Relaxed structures: Mn2Ag4GaSi

In Mn2Ag4GaSi, every Mn atom was replaced by V, Fe or Cu. Each began in the structure of Mn2Ag4GaSi, and the atoms and the lattice relaxed within its symmetry.

V2Ag4GaSi (R-3m), held on the lattice of Mn2Ag4GaSi, spin-polarized, relaxed in PBE (GPAW):
{"group": "R-3m", "cell": {"a": 4.53, "c": 22.166}, "sites": [["Ag", "6c", 0, 0, 0.1257], ["Ag", "6c", 0, 0, 0.3758], ["Ga", "3a", 0, 0, 0], ["Si", "3b", 0, 0, 0.5], ["V", "6c", 0, 0, 0.2503]]}
